Relaxed structures: PbTiS3

In PbTiS3, every S atom was replaced by Se or Te. Each began in the structure of PbTiS3, and the atoms and the lattice relaxed within its symmetry.

PbTiTe3 (R3m), relaxed in rev-vdW-DF2 (VASP):
{"group": "R3m", "cell": {"a": 3.999, "c": 32.657}, "sites": [["Pb", "3a", 0, 0, 0.5969], ["Te", "3a", 0, 0, 0.0159], ["Te", "3a", 0, 0, 0.2063], ["Te", "3a", 0, 0, 0.7815], ["Ti", "3a", 0, 0, 0.3994]]}

PbTiSe3 (R3m), held on the lattice of PbTiS3, relaxed in rev-vdW-DF2 (VASP):
{"group": "R3m", "cell": {"a": 3.591, "c": 29.649}, "sites": [["Pb", "3a", 0, 0, 0.4043], ["Se", "3a", 0, 0, 0.2157], ["Se", "3a", 0, 0, 0.7978], ["Se", "3a", 0, 0, 0.9834], ["Ti", "3a", 0, 0, 0.5988]]}
